Relaxed structures: Ta3Ti2VC6

One point defect at a time was put into Ta3Ti2VC6: N interstitial; H interstitial. The perfect cell has 24 atoms. Its lattice was held, and the atoms relaxed.

A neutral N interstitial in Ta3Ti2VC6 (P-1), 24-atom cell, relaxed in r2SCAN:
25
Lattice="-1.7718 -3.1041 5.0393 1.7708 -3.1004 -5.0373 8.0207 1.5524 0.0171" pbc="T T T"
C 8.298 -1.548 -4.524
Ta 3.842 -3.105 -3.28
C 2.364 -1.598 -2.774
V 0.946 -3.097 -2.409
C 7.495 -3.13 -2.077
Ta 5.956 -1.549 -1.715
C 4.446 -3.109 -1.185
C 4.44 0.008 -1.204
Ti 2.964 -4.63 -0.781
Ti 2.971 -1.572 -0.767
C 1.515 -3.099 -0.403
C 1.518 -0.002 -0.285
Ta -0.006 -4.683 0.056
Ta -0.003 -1.522 0.055
C 6.299 -1.554 0.28
Ti 4.978 0.048 0.842
Ti 4.986 -3.15 0.854
N 7.284 -1.547 1.116
C 3.563 -4.647 1.267
C 3.567 -1.558 1.312
Ta 2.061 -3.099 1.759
C 0.59 -1.501 2.261
V -0.895 -3.107 2.945
C 5.72 -3.077 2.962
Ta 4.204 -1.552 3.388

A neutral N interstitial in Ta3Ti2VC6 (P-1), 24-atom cell, relaxed in PBEsol:
25
Lattice="-1.7589 -3.0852 5.0046 1.7579 -3.0809 -5.0023 7.9723 1.5429 0.0204" pbc="T T T"
C 8.242 -1.538 -4.482
Ta 3.814 -3.085 -3.248
C 2.333 -1.576 -2.754
V 0.918 -3.081 -2.401
C 7.454 -3.107 -2.072
Ta 5.909 -1.539 -1.708
C 4.415 -3.089 -1.169
C 4.411 0.009 -1.189
Ti 2.946 -4.604 -0.769
Ti 2.953 -1.557 -0.754
C 1.507 -3.08 -0.404
C 1.526 -0.002 -0.275
Ta 0.003 -4.657 0.05
Ta 0.006 -1.51 0.047
C 6.256 -1.545 0.28
Ti 4.95 0.052 0.846
Ti 4.955 -3.134 0.856
N 7.234 -1.537 1.117
C 3.54 -4.62 1.253
C 3.552 -1.547 1.3
Ta 2.05 -3.079 1.747
C 0.571 -1.503 2.245
V -0.858 -3.086 2.93
C 5.693 -3.06 2.933
Ta 4.183 -1.542 3.371

A neutral H interstitial in Ta3Ti2VC6 (P-1), 24-atom cell, relaxed in r2SCAN:
25
Lattice="-1.7718 -3.1041 5.0393 1.7708 -3.1004 -5.0373 8.0207 1.5524 0.0171" pbc="T T T"
C 8.267 -1.554 -4.587
Ta 3.802 -3.101 -3.375
C 2.342 -1.566 -2.918
V 0.915 -2.924 -2.511
C 7.405 -3.116 -2.094
Ta 5.915 -1.54 -1.676
C 4.424 -3.121 -1.263
Ti 2.906 -4.669 -0.883
Ti 2.935 -1.566 -0.852
C 1.454 -3.107 -0.473
Ta 7.989 -3.116 0.024
Ta 7.988 -0.013 0.022
C 6.494 -1.575 0.455
Ti 5.045 -3.121 0.834
Ti 4.974 -0.009 0.792
C 3.547 -4.672 1.239
C 3.541 -1.563 1.242
Ta 2.039 -3.132 1.658
C 0.52 -1.563 2.115
H 6.452 -0.013 2.173
V -0.865 -3.313 2.515
C 5.646 -3.117 2.923
Ta 4.129 -1.592 3.353
C 2.627 -3.113 3.781
C -0.319 -3.13 4.567

A neutral H interstitial in Ta3Ti2VC6 (P-1), 24-atom cell, relaxed in PBEsol:
25
Lattice="-1.7589 -3.0852 5.0046 1.7579 -3.0809 -5.0023 7.9723 1.5429 0.0204" pbc="T T T"
C 8.211 -1.544 -4.542
Ta 3.777 -3.084 -3.349
C 2.314 -1.555 -2.891
V 0.897 -2.922 -2.489
C 7.379 -3.096 -2.089
Ta 5.876 -1.533 -1.662
C 4.39 -3.1 -1.244
Ti 2.894 -4.639 -0.866
Ti 2.917 -1.556 -0.841
C 1.449 -3.088 -0.472
Ta 7.941 -3.097 0.021
Ta 7.94 -0.014 0.021
C 6.452 -1.565 0.464
Ti 5.011 -3.101 0.834
Ti 4.944 -0.009 0.794
C 3.528 -4.641 1.229
C 3.521 -1.555 1.233
Ta 2.024 -3.111 1.652
C 0.504 -1.554 2.11
H 6.442 -0.013 2.1
V -0.867 -3.275 2.51
C 5.616 -3.098 2.903
Ta 4.107 -1.58 3.335
C 2.608 -3.095 3.762
C -0.31 -3.111 4.535
